Computed properties of Pt4Ti3PdSi2Ge2 (I4mm)

This crystal was modelled from PtPdSi (Pnma; itself a constructed crystal) by relaxing it anew from a structure of space group P4/nmm, then making a 1 + 1 superlattice of Si and Ge (001) planes (on the ordered crystal's own axes), then replacing 75% of the Pd by Ti in an ordered pattern.

How was it computed?
r2SCAN: meta-GGA DFT (VASP), gave the structure
PET-OMat-S: machine-learned potential, relaxed for itself

Computing times, on virtual CPUs of a shared Intel Xeon server
Method | k-points | One run
r2SCAN (VASP) | 7×7×7 | not given
r2SCAN (GPAW) | 7×7×7 | 5.7 min on 8 CPUs
MVS (VASP) | 7×7×7 | not given
PET-OMat-S | n/a | under 1 s on 1 CPU
One run is the wall time to compute the 12-atom cell from scratch, at fixed geometry with those k-points, plus any analysis of its bands, orbitals and charges, which differs between methods.

The density of states is a broadened average over interpolated bands, and can be 20% or more from the value at the Fermi level itself.

What does the calculation predict?
Property | Method and value
Formation energy (eV/atom) | r2SCAN gives −0.696, PET-OMat-S gives −0.650
Volume per atom (Å³) | r2SCAN gives 15.67, PET-OMat-S gives 15.94
Density of states within 0.4 eV of E_F (states/eV per atom) | r2SCAN gives 0.46

It has no band gap in r2SCAN, and the states at the Fermi level are mainly Ti d and Pt d.

What is known of its stability?
At 0 K, PET-OMat-S finds it unstable against strain. Its r2SCAN energy of mixing from Pt2Pd2SiGe and Pt2Ti2SiGe in the P4mm structure is +35 meV/atom.

Where are the atoms?
The crystal is tetragonal, I4mm (No. 107), with a = 5.404 Å, c = 12.877 Å. Its sites are Ge 4b (0, 1/2, 0.1152); Si 2a (0, 0, 0.3893), 2a (0, 0, 0.8756); Ti 4b (0, 1/2, 0.4198), 2a (0, 0, 0.5851); Pd 2a (0, 0, 0.0544); Pt 8c (0.250, 0.250, 0.2564).